Relaxed structures from a DFT study of Fe on In's site in InAs (F-43m); neutral

They can include metastable forms, forms that only their symmetry keeps from distorting, and reference structures, such as a clean host or a free molecule. Many lattices were held, and may come from another functional.

A supercell with the defect (32 As, 1 Fe and 31 In atoms, net moment 5 μB), relaxed in r2SCAN:
64
Lattice="0 12.2627 0 -12.2627 0 0 0 0 12.2627" pbc="T T T"
In -6.131 -0.001 0
Fe 0 0 0
In -9.232 3.031 0.008
In -6.131 6.131 0
In 0 6.131 0
In -3.031 9.231 0.009
As -10.84 1.423 1.423
As -1.423 10.84 1.423
As -4.593 1.529 1.53
As -7.679 4.584 1.526
As -1.53 4.593 1.53
As -10.733 7.669 1.53
As -4.584 7.678 1.526
As -7.67 10.732 1.53
In -9.231 0.008 3.031
In -12.254 3.031 3.032
In -0.008 9.231 3.031
In -3.031 12.254 3.031
In -6.132 3.063 3.063
In -9.2 6.131 3.063
In -3.063 6.131 3.063
In -6.131 9.199 3.063
As -7.678 1.526 4.584
As -1.53 1.53 4.593
As -10.736 4.584 4.584
As -4.598 4.597 4.598
As -7.665 7.665 4.598
As -1.526 7.678 4.584
As -10.733 10.732 4.593
As -4.584 10.736 4.584
In -6.131 -0.001 6.131
In 0 -0.001 6.131
In -9.2 3.063 6.131
In -3.063 3.063 6.132
In -6.131 6.131 6.131
In 0 6.131 6.131
In -9.2 9.199 6.131
In -3.063 9.199 6.131
As -10.733 1.53 7.669
As -4.584 1.526 7.679
As -7.665 4.597 7.665
As -1.526 4.584 7.678
As -10.737 7.678 7.679
As -4.598 7.665 7.665
As -7.679 10.736 7.678
As -1.53 10.732 7.67
In -3.031 0.008 9.231
In -0.008 3.031 9.231
In -6.131 3.063 9.2
In -9.2 6.132 9.2
In -3.063 6.131 9.2
In -12.254 9.231 9.232
In -6.131 9.199 9.2
In -9.231 12.255 9.231
As -7.67 1.53 10.733
As -10.733 4.593 10.732
As -4.584 4.584 10.736
As -7.678 7.678 10.736
As -1.53 7.669 10.733
As -4.593 10.732 10.732
As -1.423 1.423 10.839
As -10.84 10.841 10.84
In -3.031 3.031 12.254
In -9.232 9.232 12.254

A supercell with the defect (108 As, 1 Fe and 107 In atoms, net moment 5 μB), relaxed in r2SCAN:
216
Lattice="0 18.3941 0 -18.3941 0 0 0 0 18.3941" pbc="T T T"
In -12.266 0.001 -0.001
In -6.128 0 0
In -15.367 3.027 0.011
In -9.197 3.063 0
In -12.276 6.118 0.002
In -6.118 6.118 -0.001
In 0.001 6.128 -0.001
In -15.331 9.197 0
In -9.196 9.198 0
In -3.063 9.198 0
In -12.276 12.276 -0.001
In -6.117 12.277 0.001
In 0 12.266 0
In -9.197 15.332 0
In -3.025 15.369 0.009
As -16.974 1.42 1.423
As -1.414 16.98 1.414
As -10.732 1.532 1.532
As -4.59 1.529 1.53
As -13.818 4.576 1.528
As -7.662 4.595 1.532
As -1.529 4.59 1.529
As -16.862 7.662 1.532
As -10.736 7.658 1.528
As -4.595 7.661 1.531
As -13.799 10.732 1.532
As -7.657 10.737 1.528
As -1.533 10.731 1.533
As -16.865 13.804 1.529
As -10.733 13.799 1.531
As -4.575 13.819 1.526
As -13.804 16.865 1.529
As -7.663 16.862 1.533
In -15.367 0.008 3.027
In -18.386 3.027 3.027
In -0.01 15.369 3.025
In -3.025 18.384 3.025
In -9.197 0 3.062
In -12.269 3.063 3.063
In -6.125 3.063 3.062
In -15.332 6.125 3.063
In -9.197 6.13 3.063
In -3.062 6.126 3.062
In -12.264 9.197 3.063
In -6.129 9.198 3.062
In 0 9.197 3.063
In -15.332 12.269 3.062
In -9.196 12.265 3.063
In -3.063 12.27 3.063
In -12.269 15.332 3.062
In -6.124 15.331 3.063
As -13.819 1.527 4.576
As -7.661 1.532 4.595
As -1.53 1.528 4.59
As -16.868 4.575 4.576
As -10.733 4.595 4.596
As -4.597 4.597 4.597
As -13.799 7.661 4.595
As -7.664 7.664 4.596
As -1.531 7.661 4.595
As -16.863 10.733 4.595
As -10.73 10.73 4.596
As -4.595 10.733 4.595
As -13.797 13.797 4.597
As -7.661 13.799 4.595
As -1.526 13.819 4.575
As -16.866 16.865 4.59
As -10.733 16.863 4.595
As -4.575 16.868 4.575
In -12.276 0.001 6.118
In -6.117 -0.001 6.117
In 0 0 6.128
In -15.331 3.063 6.125
In -9.197 3.063 6.129
In -3.062 3.062 6.125
In -12.264 6.13 6.13
In -6.13 6.131 6.13
In 0.001 6.118 6.118
In -15.331 9.197 6.129
In -9.197 9.197 6.13
In -3.063 9.198 6.129
In -12.263 12.264 6.13
In -6.129 12.265 6.129
In -0.001 12.277 6.117
In -15.332 15.332 6.125
In -9.196 15.332 6.129
In -3.062 15.332 6.124
As -16.862 1.532 7.663
As -10.736 1.53 7.658
As -4.595 1.532 7.661
As -13.799 4.595 7.662
As -7.664 4.597 7.664
As -1.532 4.595 7.662
As -16.865 7.658 7.658
As -10.731 7.663 7.663
As -4.596 7.664 7.664
As -13.798 10.73 7.664
As -7.663 10.731 7.663
As -1.528 10.737 7.657
As -16.863 13.799 7.662
As -10.73 13.798 7.664
As -4.595 13.799 7.661
As -13.799 16.863 7.662
As -7.657 16.866 7.657
As -1.532 16.862 7.663
In -15.331 0.001 9.197
In -9.196 0 9.196
In -3.063 0 9.197
In -12.265 3.063 9.197
In -6.129 3.063 9.197
In 0 3.063 9.197
In -15.331 6.129 9.197
In -9.197 6.13 9.197
In -3.063 6.13 9.198
In -12.264 9.197 9.197
In -6.13 9.197 9.197
In 0 9.198 9.196
In -15.331 12.265 9.197
In -9.197 12.264 9.197
In -3.063 12.265 9.196
In -12.264 15.331 9.197
In -6.129 15.332 9.196
In 0 15.332 9.197
As -13.799 1.532 10.733
As -7.658 1.53 10.736
As -1.532 1.532 10.732
As -16.863 4.595 10.734
As -10.731 4.596 10.731
As -4.595 4.595 10.733
As -13.798 7.663 10.731
As -7.663 7.663 10.731
As -1.529 7.658 10.736
As -16.865 10.736 10.736
As -10.731 10.731 10.731
As -4.596 10.73 10.73
As -13.799 13.799 10.733
As -7.664 13.798 10.73
As -1.531 13.799 10.733
As -16.862 16.862 10.732
As -10.736 16.866 10.736
As -4.595 16.863 10.733
In -12.276 -0.001 12.276
In -6.118 0.001 12.276
In 0.001 0 12.267
In -15.333 3.061 12.27
In -9.197 3.063 12.265
In -3.062 3.062 12.27
In -12.264 6.13 12.264
In -6.13 6.13 12.264
In -0.001 6.118 12.276
In -15.331 9.197 12.265
In -9.197 9.197 12.264
In -3.063 9.197 12.264
In -12.264 12.264 12.264
In -6.13 12.264 12.263
In 0.001 12.276 12.276
In -15.331 15.332 12.269
In -9.198 15.331 12.264
In -3.062 15.332 12.269
As -16.866 1.528 13.806
As -10.734 1.532 13.799
As -4.576 1.527 13.819
As -13.798 4.596 13.798
As -7.662 4.595 13.799
As -1.527 4.576 13.819
As -16.863 7.661 13.799
As -10.731 7.663 13.798
As -4.595 7.661 13.799
As -13.799 10.732 13.799
As -7.664 10.73 13.798
As -1.532 10.732 13.799
As -16.867 13.818 13.818
As -10.733 13.799 13.799
As -4.597 13.797 13.797
As -13.819 16.867 13.819
As -7.662 16.863 13.799
As -1.529 16.865 13.804
In -9.197 0.001 15.331
In -12.27 3.062 15.333
In -6.125 3.063 15.332
In -15.333 6.124 15.333
In -9.197 6.129 15.331
In -3.062 6.125 15.332
In -12.265 9.197 15.331
In -6.129 9.197 15.331
In 0.001 9.197 15.331
In -15.331 12.269 15.331
In -9.197 12.265 15.331
In -3.062 12.269 15.332
In -12.269 15.332 15.331
In -6.125 15.332 15.332
In -3.028 0.008 15.367
In -0.011 3.026 15.368
In -18.386 15.366 15.367
In -15.368 18.383 15.368
As -13.806 1.528 16.866
As -7.663 1.532 16.862
As -16.866 4.588 16.866
As -10.734 4.595 16.863
As -4.576 4.575 16.867
As -13.8 7.661 16.863
As -7.658 7.658 16.864
As -1.532 7.662 16.862
As -16.862 10.731 16.862
As -10.736 10.736 16.864
As -4.595 10.733 16.862
As -13.818 13.818 16.867
As -7.662 13.799 16.863
As -1.529 13.804 16.866
As -10.732 16.862 16.862
As -4.591 16.865 16.866
As -1.423 1.42 16.974
As -16.974 16.97 16.974
Fe -18.391 0.002 18.391
In -3.027 3.027 18.386
In -15.367 15.366 18.386

A supercell with the defect (32 As, 1 Fe and 31 In atoms, net moment 5 μB), relaxed in HSE06 with r2SCAN's correction to the forces for the k-mesh:
64
Lattice="0 12.2189 0 -12.2189 0 0 0 0 12.2189" pbc="T T T"
In -6.11 -0.001 0.001
Fe -0.001 -0.001 0.001
In -9.193 3.025 0.006
In -6.11 6.109 0.001
In -0.001 6.109 0.001
In -3.027 9.192 0.006
As -10.782 1.437 1.436
As -1.436 10.783 1.436
As -4.578 1.526 1.525
As -7.649 4.57 1.521
As -1.525 4.579 1.525
As -10.693 7.641 1.525
As -4.569 7.65 1.521
As -7.64 10.694 1.525
In -9.193 0.004 3.027
In -12.215 3.025 3.027
In -0.006 9.192 3.027
In -3.027 12.213 3.027
In -6.111 3.052 3.053
In -9.167 6.108 3.053
In -3.053 6.11 3.053
In -6.109 9.166 3.053
As -7.649 1.522 4.569
As -1.525 1.526 4.578
As -10.697 4.57 4.569
As -4.581 4.582 4.581
As -7.637 7.638 4.581
As -1.521 7.65 4.569
As -10.693 10.694 4.578
As -4.569 10.698 4.569
In -6.11 -0.001 6.11
In -0.001 -0.001 6.11
In -9.167 3.052 6.109
In -3.053 3.052 6.111
In -6.11 6.109 6.11
In -0.001 6.109 6.11
In -9.167 9.166 6.111
In -3.053 9.166 6.109
As -10.693 1.526 7.64
As -4.569 1.522 7.649
As -7.637 4.582 7.637
As -1.521 4.57 7.649
As -10.697 7.65 7.649
As -4.581 7.638 7.637
As -7.649 10.698 7.649
As -1.525 10.694 7.64
In -3.027 0.004 9.193
In -0.006 3.025 9.193
In -6.109 3.052 9.167
In -9.167 6.11 9.167
In -3.053 6.108 9.167
In -12.215 9.192 9.193
In -6.111 9.166 9.167
In -9.193 12.213 9.193
As -7.64 1.526 10.693
As -10.693 4.579 10.693
As -4.569 4.57 10.697
As -7.649 7.65 10.697
As -1.525 7.641 10.693
As -4.578 10.694 10.693
As -1.436 1.437 10.782
As -10.782 10.783 10.782
In -3.027 3.025 12.215
In -9.193 9.192 12.215

A supercell with the defect (32 As, 1 Fe and 31 In atoms, net moment 5 μB), relaxed in PBEsol with r2SCAN's correction to the forces for the k-mesh:
64
Lattice="0 12.2452 0 -12.2452 0 0 0 0 12.2452" pbc="T T T"
In -6.123 -0.001 0.001
Fe -0.001 -0.001 0.001
In -9.227 3.019 0.016
In -6.123 6.122 0.001
In -0.001 6.122 0.001
In -3.02 9.225 0.016
As -10.852 1.394 1.392
As -1.392 10.853 1.392
As -4.583 1.527 1.526
As -7.669 4.576 1.523
As -1.526 4.584 1.526
As -10.719 7.663 1.526
As -4.575 7.67 1.523
As -7.661 10.72 1.526
In -9.227 0.015 3.02
In -12.23 3.019 3.02
In -0.016 9.225 3.02
In -3.02 12.229 3.02
In -6.122 3.058 3.059
In -9.188 6.123 3.059
In -3.059 6.121 3.059
In -6.124 9.187 3.059
As -7.669 1.524 4.575
As -1.526 1.527 4.583
As -10.721 4.576 4.575
As -4.591 4.592 4.591
As -7.654 7.655 4.591
As -1.523 7.67 4.575
As -10.719 10.72 4.583
As -4.575 10.722 4.575
In -6.123 -0.001 6.123
In -0.001 -0.001 6.123
In -9.188 3.058 6.124
In -3.059 3.058 6.122
In -6.123 6.122 6.123
In -0.001 6.122 6.123
In -9.188 9.187 6.122
In -3.059 9.187 6.124
As -10.719 1.527 7.661
As -4.575 1.524 7.669
As -7.654 4.592 7.654
As -1.523 4.576 7.669
As -10.721 7.67 7.669
As -4.591 7.655 7.654
As -7.669 10.722 7.669
As -1.526 10.72 7.661
In -3.02 0.015 9.227
In -0.016 3.019 9.227
In -6.124 3.058 9.188
In -9.188 6.121 9.188
In -3.059 6.123 9.188
In -12.23 9.225 9.227
In -6.122 9.187 9.188
In -9.227 12.229 9.227
As -7.661 1.527 10.719
As -10.719 4.584 10.719
As -4.575 4.576 10.721
As -7.669 7.67 10.721
As -1.526 7.663 10.719
As -4.583 10.72 10.719
As -1.392 1.394 10.852
As -10.852 10.853 10.852
In -3.02 3.019 12.23
In -9.227 9.225 12.23
